Relaxed structures: SnSb

Biaxial strain was applied to SnSb in the (001) plane. Positive strain is tensile. Indices refer to the conventional cell of the ordered crystal (Pmna). On the tetragonal axes of the simpler crystal in which Sb and Sn aren't told apart, (001) is of the type {001}. The atoms and the rest of the lattice relaxed, so that the only stress is the imposed one.

SnSb (Pmna), relaxed in PBE (CP2K):
{"group": "Pmna", "cell": {"a": 6.118, "b": 12.074, "c": 3.21}, "sites": [["Sb", "4h", 0, 0.3738, 0.3633], ["Sn", "4h", 0, 0.1245, 0.6608]]}

SnSb (Pmna), -1% biaxial strain in the (001) plane, relaxed in PBEsol (VASP):
{"group": "Pmna", "cell": {"a": 5.941, "b": 11.641, "c": 3.168}, "sites": [["Sb", "4h", 0, 0.373, 0.36], ["Sn", "4h", 0, 0.1232, 0.6735]]}

SnSb (Pmna), -1% biaxial strain in the (001) plane, relaxed in PBE (CP2K):
{"group": "Pmna", "cell": {"a": 6.054, "b": 11.955, "c": 3.245}, "sites": [["Sb", "4h", 0, 0.3742, 0.3629], ["Sn", "4h", 0, 0.1245, 0.6601]]}

SnSb (Pmna), -2% biaxial strain in the (001) plane, relaxed in PBEsol (VASP):
{"group": "Pmna", "cell": {"a": 5.881, "b": 11.523, "c": 3.198}, "sites": [["Sb", "4h", 0, 0.373, 0.3596], ["Sn", "4h", 0, 0.1232, 0.6748]]}

SnSb (Pmna), -2% biaxial strain in the (001) plane, relaxed in PBE (CP2K):
{"group": "Pmna", "cell": {"a": 5.993, "b": 11.834, "c": 3.281}, "sites": [["Sb", "4h", 0, 0.3744, 0.3626], ["Sn", "4h", 0, 0.1245, 0.659]]}

SnSb (Pmna), -3% biaxial strain in the (001) plane, relaxed in PBEsol (VASP):
{"group": "Pmna", "cell": {"a": 5.821, "b": 11.406, "c": 3.231}, "sites": [["Sb", "4h", 0, 0.3731, 0.3604], ["Sn", "4h", 0, 0.1228, 0.6762]]}

SnSb (Pmna), -3% biaxial strain in the (001) plane, relaxed in PBE (CP2K):
{"group": "Pmna", "cell": {"a": 5.932, "b": 11.713, "c": 3.313}, "sites": [["Sb", "4h", 0, 0.3743, 0.3629], ["Sn", "4h", 0, 0.1241, 0.659]]}

SnSb (Pmna), -3% biaxial strain in the (001) plane, other dimensions held, relaxed in PBEsol (VASP):
{"group": "Pmna", "cell": {"a": 5.821, "b": 11.406, "c": 3.131}, "sites": [["Sb", "4h", 0, 0.3725, 0.3612], ["Sn", "4h", 0, 0.1226, 0.6782]]}

SnSb (Pmna), -3% biaxial strain in the (001) plane, other dimensions held, relaxed in PBE (CP2K):
{"group": "Pmna", "cell": {"a": 5.932, "b": 11.713, "c": 3.211}, "sites": [["Sb", "4h", 0, 0.3736, 0.3633], ["Sn", "4h", 0, 0.1238, 0.6627]]}
